Relaxed structures: TiTa3RuCo7

In TiTa3RuCo7, one Ru atom in 4 was replaced by Fe, Cu or Pd. All runs used one cell of 48 atoms, in which the atoms and the lattice relaxed.

TiTa3RuCo7 (R3m), spin-polarized, relaxed in PBEsol:
{"group": "R3m", "cell": {"a": 4.705, "c": 23.407}, "sites": [["Co", "3a", 0, 0, 0.6874], ["Co", "9b", 0.0022, 0.5011, 0.4352], ["Co", "9b", 0.1675, 0.3351, 0.2728], ["Ru", "3a", 0, 0, 0.1877], ["Ta", "3a", 0, 0, 0.3762], ["Ta", "3a", 0, 0, 0.5008], ["Ta", "3a", 0, 0, 0.9987], ["Ti", "3a", 0, 0, 0.8754]]}

TiTa3RuCo7 (R3m), spin-polarized, relaxed in r2SCAN (doubtful):
{"group": "R3m", "cell": {"a": 4.759, "c": 23.98}, "sites": [["Co", "3a", 0, 0, 0.3126], ["Co", "9b", 0.0019, 0.5009, 0.0609], ["Co", "9b", 0.1675, 0.335, 0.8976], ["Ru", "3a", 0, 0, 0.8124], ["Ta", "3a", 0, 0, 0.0004], ["Ta", "3a", 0, 0, 0.5013], ["Ta", "3a", 0, 0, 0.6247], ["Ti", "3a", 0, 0, 0.123]]}

Fe substituting for Ru in TiTa3RuCo7 (R3m), 1 in 4, spin-polarized, relaxed in PBEsol:
{"group": "R3m", "cell": {"a": 9.405, "c": 23.283}, "sites": [["Co", "3a", 0, 0, 0.3127], ["Co", "9b", 0.0006, 0.5003, 0.3125], ["Co", "9b", 0.0829, 0.1657, 0.2316], ["Co", "9b", 0.0831, 0.1663, 0.7298], ["Co", "9b", 0.166, 0.083, 0.394], ["Co", "9b", 0.1668, 0.0834, 0.8957], ["Co", "18c", 0.0009, 0.2504, 0.5648], ["Co", "18c", 0.0839, 0.4166, 0.727], ["Fe", "3a", 0, 0, 0.8124], ["Ru", "9b", 0.0005, 0.5003, 0.8122], ["Ta", "3a", 0, 0, 0.0013], ["Ta", "3a", 0, 0, 0.4984], ["Ta", "3a", 0, 0, 0.6237], ["Ta", "9b", 0.0033, 0.5016, 0.4985], ["Ta", "9b", 0.1667, 0.3334, 0.9569], ["Ta", "9b", 0.1669, 0.3338, 0.3351], ["Ti", "3a", 0, 0, 0.1257], ["Ti", "9b", 0.168, 0.336, 0.4588]]}

Fe substituting for Ru in TiTa3RuCo7 (R3m), 1 in 4, spin-polarized, relaxed in r2SCAN (doubtful):
{"group": "R3m", "cell": {"a": 9.533, "c": 23.786}, "sites": [["Co", "3a", 0, 0, 0.6875], ["Co", "9b", 0.0827, 0.1655, 0.6058], ["Co", "9b", 0.0839, 0.1678, 0.1055], ["Co", "9b", 0.1657, 0.0829, 0.7692], ["Co", "9b", 0.1667, 0.3334, 0.0206], ["Co", "9b", 0.1676, 0.0838, 0.2696], ["Co", "18c", 0.0009, 0.2505, 0.9391], ["Co", "18c", 0.0843, 0.4167, 0.1022], ["Fe", "3a", 0, 0, 0.1874], ["Ru", "9b", 0.001, 0.5005, 0.1876], ["Ta", "3a", 0, 0, 0.0007], ["Ta", "3a", 0, 0, 0.3748], ["Ta", "3a", 0, 0, 0.4993], ["Ta", "9b", 0.0003, 0.5002, 0.9996], ["Ta", "9b", 0.0028, 0.5014, 0.499], ["Ta", "9b", 0.1672, 0.3343, 0.7088], ["Ti", "3a", 0, 0, 0.8774], ["Ti", "9b", 0.0007, 0.5003, 0.8761]]}

Cu substituting for Ru in TiTa3RuCo7 (R3m), 1 in 4, spin-polarized, relaxed in PBEsol:
{"group": "R3m", "cell": {"a": 9.415, "c": 23.261}, "sites": [["Co", "3a", 0, 0, 0.3125], ["Co", "9b", 0.0828, 0.1656, 0.2313], ["Co", "9b", 0.0831, 0.1663, 0.7278], ["Co", "9b", 0.1661, 0.0831, 0.3939], ["Co", "9b", 0.1665, 0.0832, 0.8966], ["Co", "9b", 0.1673, 0.3346, 0.6459], ["Co", "18c", 0.0008, 0.2504, 0.565], ["Co", "18c", 0.0836, 0.4164, 0.7273], ["Cu", "3a", 0, 0, 0.8121], ["Ru", "9b", 0.1669, 0.3337, 0.1457], ["Ta", "3a", 0, 0, 0.0026], ["Ta", "3a", 0, 0, 0.4972], ["Ta", "3a", 0, 0, 0.6225], ["Ta", "9b", 0.0001, 0.5, 0.4988], ["Ta", "9b", 0.0004, 0.5002, 0.0016], ["Ta", "9b", 0.1668, 0.3337, 0.957], ["Ti", "3a", 0, 0, 0.1262], ["Ti", "9b", 0.168, 0.3361, 0.4589]]}

Cu substituting for Ru in TiTa3RuCo7 (R3m), 1 in 4, spin-polarized, relaxed in r2SCAN (doubtful):
{"group": "R3m", "cell": {"a": 9.509, "c": 23.916}, "sites": [["Co", "3a", 0, 0, 0.6875], ["Co", "9b", 0.0826, 0.1653, 0.6058], ["Co", "9b", 0.0833, 0.1667, 0.1043], ["Co", "9b", 0.1658, 0.0829, 0.7692], ["Co", "9b", 0.1666, 0.0833, 0.2707], ["Co", "9b", 0.1667, 0.3334, 0.0206], ["Co", "18c", 0.0013, 0.2513, 0.939], ["Co", "18c", 0.0841, 0.416, 0.1023], ["Cu", "3a", 0, 0, 0.1875], ["Ru", "9b", 0.0012, 0.5006, 0.1876], ["Ta", "3a", 0, 0, 0.3768], ["Ta", "3a", 0, 0, 0.5005], ["Ta", "3a", 0, 0, 0.9986], ["Ta", "9b", 0.0014, 0.5007, 0.4974], ["Ta", "9b", 0.0015, 0.5008, 0.0002], ["Ta", "9b", 0.1674, 0.3348, 0.7081], ["Ti", "3a", 0, 0, 0.8764], ["Ti", "9b", 0.0032, 0.5016, 0.8776]]}

Pd substituting for Ru in TiTa3RuCo7 (R3m), 1 in 4, spin-polarized, relaxed in PBEsol:
{"group": "R3m", "cell": {"a": 9.416, "c": 23.43}, "sites": [["Co", "3a", 0, 0, 0.3126], ["Co", "9b", 0.0827, 0.1653, 0.2314], ["Co", "9b", 0.0835, 0.167, 0.7248], ["Co", "9b", 0.1658, 0.0829, 0.394], ["Co", "9b", 0.1672, 0.0836, 0.8986], ["Co", "9b", 0.1684, 0.3368, 0.6459], ["Co", "18c", 0.0011, 0.2505, 0.5652], ["Co", "18c", 0.0835, 0.4158, 0.7278], ["Pd", "3a", 0, 0, 0.8115], ["Ru", "9b", 0.167, 0.3339, 0.1459], ["Ta", "3a", 0, 0, 0.0021], ["Ta", "3a", 0, 0, 0.4983], ["Ta", "3a", 0, 0, 0.6226], ["Ta", "9b", 0.0005, 0.5002, 0.0011], ["Ta", "9b", 0.1669, 0.3337, 0.9577], ["Ta", "9b", 0.1682, 0.3364, 0.8335], ["Ti", "3a", 0, 0, 0.1244], ["Ti", "9b", 0.0004, 0.5002, 0.1241]]}

Pd substituting for Ru in TiTa3RuCo7 (R3m), 1 in 4, spin-polarized, relaxed in r2SCAN (doubtful):
{"group": "R3m", "cell": {"a": 9.503, "c": 24.098}, "sites": [["Co", "3a", 0, 0, 0.3125], ["Co", "9b", 0.083, 0.166, 0.2309], ["Co", "9b", 0.0837, 0.1674, 0.7266], ["Co", "9b", 0.1657, 0.0829, 0.3942], ["Co", "9b", 0.1668, 0.3336, 0.646], ["Co", "9b", 0.1674, 0.0837, 0.8982], ["Co", "18c", 0.0011, 0.2505, 0.5643], ["Co", "18c", 0.0836, 0.4157, 0.7278], ["Pd", "3a", 0, 0, 0.8123], ["Ru", "9b", 0.167, 0.334, 0.1458], ["Ta", "3a", 0, 0, 0.0018], ["Ta", "3a", 0, 0, 0.5004], ["Ta", "3a", 0, 0, 0.6226], ["Ta", "9b", 0.0008, 0.5004, 0.6254], ["Ta", "9b", 0.1671, 0.3342, 0.3332], ["Ta", "9b", 0.1679, 0.3357, 0.8373], ["Ti", "3a", 0, 0, 0.1229], ["Ti", "9b", 0.167, 0.3339, 0.4541]]}
